Relaxed structures: ZrTi2Ru3

In ZrTi2Ru3, every Ti atom was replaced by V, Hf or Ta. Each began in the structure of ZrTi2Ru3, and the atoms and the lattice relaxed within its symmetry.

ZrTi2Ru3 (P4/mmm), relaxed in r2SCAN+SOC (our DFT code):
{"group": "P4/mmm", "cell": {"a": 3.128, "c": 9.433}, "sites": [["Ru", "1d", 0.5, 0.5, 0.5], ["Ru", "2h", 0.5, 0.5, 0.1797], ["Ti", "2g", 0, 0, 0.3388], ["Zr", "1a", 0, 0, 0]]}

ZrTi2Ru3 (P4/mmm), relaxed in AM05 (SIESTA):
{"group": "P4/mmm", "cell": {"a": 3.107, "c": 9.371}, "sites": [["Ru", "1d", 0.5, 0.5, 0.5], ["Ru", "2h", 0.5, 0.5, 0.1799], ["Ti", "2g", 0, 0, 0.3388], ["Zr", "1a", 0, 0, 0]]}

ZrV2Ru3 (P4/mmm), relaxed in r2SCAN+SOC (our DFT code):
{"group": "P4/mmm", "cell": {"a": 2.978, "c": 9.987}, "sites": [["Ru", "1d", 0.5, 0.5, 0.5], ["Ru", "2h", 0.5, 0.5, 0.2085], ["V", "2g", 0, 0, 0.3434], ["Zr", "1a", 0, 0, 0]]}

ZrHf2Ru3 (P4/mmm), relaxed in PBEsol (our DFT code):
{"group": "P4/mmm", "cell": {"a": 3.216, "c": 9.654}, "sites": [["Hf", "2g", 0, 0, 0.3339], ["Ru", "1d", 0.5, 0.5, 0.5], ["Ru", "2h", 0.5, 0.5, 0.1685], ["Zr", "1a", 0, 0, 0]]}

ZrHf2Ru3 (P4/mmm), relaxed in r2SCAN+SOC (our DFT code):
{"group": "P4/mmm", "cell": {"a": 3.239, "c": 9.715}, "sites": [["Hf", "2g", 0, 0, 0.3341], ["Ru", "1d", 0.5, 0.5, 0.5], ["Ru", "2h", 0.5, 0.5, 0.1689], ["Zr", "1a", 0, 0, 0]]}

ZrHf2Ru3 (P4/mmm), relaxed in AM05 (SIESTA):
{"group": "P4/mmm", "cell": {"a": 3.215, "c": 9.652}, "sites": [["Hf", "2g", 0, 0, 0.334], ["Ru", "1d", 0.5, 0.5, 0.5], ["Ru", "2h", 0.5, 0.5, 0.1688], ["Zr", "1a", 0, 0, 0]]}

ZrTa2Ru3 (P4/mmm), relaxed in r2SCAN (our DFT code):
{"group": "P4/mmm", "cell": {"a": 3.109, "c": 10.196}, "sites": [["Ru", "1d", 0.5, 0.5, 0.5], ["Ru", "2h", 0.5, 0.5, 0.193], ["Ta", "2g", 0, 0, 0.337], ["Zr", "1a", 0, 0, 0]]}

ZrTa2Ru3 (P4/mmm), relaxed in PBEsol (our DFT code):
{"group": "P4/mmm", "cell": {"a": 3.095, "c": 10.058}, "sites": [["Ru", "1d", 0.5, 0.5, 0.5], ["Ru", "2h", 0.5, 0.5, 0.188], ["Ta", "2g", 0, 0, 0.3361], ["Zr", "1a", 0, 0, 0]]}

ZrTa2Ru3 (P4/mmm), relaxed in r2SCAN+SOC (our DFT code):
{"group": "P4/mmm", "cell": {"a": 3.108, "c": 10.202}, "sites": [["Ru", "1d", 0.5, 0.5, 0.5], ["Ru", "2h", 0.5, 0.5, 0.1934], ["Ta", "2g", 0, 0, 0.3371], ["Zr", "1a", 0, 0, 0]]}

ZrHf2Ru3 (P4/mmm), held on the lattice of ZrTi2Ru3, relaxed in r2SCAN (our DFT code):
{"group": "P4/mmm", "cell": {"a": 3.128, "c": 9.431}, "sites": [["Hf", "2g", 0, 0, 0.3339], ["Ru", "1d", 0.5, 0.5, 0.5], ["Ru", "2h", 0.5, 0.5, 0.1685], ["Zr", "1a", 0, 0, 0]]}

ZrHf2Ru3 (P4/mmm), held on the lattice of ZrTi2Ru3, relaxed in PBEsol (our DFT code):
{"group": "P4/mmm", "cell": {"a": 3.105, "c": 9.369}, "sites": [["Hf", "2g", 0, 0, 0.3337], ["Ru", "1d", 0.5, 0.5, 0.5], ["Ru", "2h", 0.5, 0.5, 0.1682], ["Zr", "1a", 0, 0, 0]]}

ZrHf2Ru3 (P4/mmm), held on the lattice of ZrTi2Ru3, relaxed in r2SCAN+SOC (our DFT code):
{"group": "P4/mmm", "cell": {"a": 3.128, "c": 9.434}, "sites": [["Hf", "2g", 0, 0, 0.3339], ["Ru", "1d", 0.5, 0.5, 0.5], ["Ru", "2h", 0.5, 0.5, 0.1686], ["Zr", "1a", 0, 0, 0]]}
